Relaxed structures: Ba2ScSbS6

In Ba2ScSbS6, every Sc atom was replaced by P, As or La. Each began in the structure of Ba2ScSbS6, and the atoms and the lattice relaxed within its symmetry.

Ba2ScSbS6 (Fm-3m), unstable to distortion according to a learned potential, relaxed in LDA (GPAW):
{"group": "Fm-3m", "cell": {"a": 9.8}, "sites": [["Ba", "8c", 0.25, 0.25, 0.25], ["S", "24e", 0, 0, 0.2489], ["Sb", "4a", 0, 0, 0], ["Sc", "4b", 0, 0, 0.5]]}

Ba2AsSbS6 (Fm-3m), unstable to distortion according to a learned potential, relaxed in LDA (GPAW):
{"group": "Fm-3m", "cell": {"a": 9.786}, "sites": [["As", "4b", 0, 0, 0.5], ["Ba", "8c", 0.25, 0.25, 0.25], ["S", "24e", 0, 0, 0.2548], ["Sb", "4a", 0, 0, 0]]}

Ba2AsSbS6 (Fm-3m), held on the lattice of Ba2ScSbS6, relaxed in LDA (GPAW):
{"group": "Fm-3m", "cell": {"a": 9.8}, "sites": [["As", "4b", 0, 0, 0.5], ["Ba", "8c", 0.25, 0.25, 0.25], ["S", "24e", 0, 0, 0.2548], ["Sb", "4a", 0, 0, 0]]}
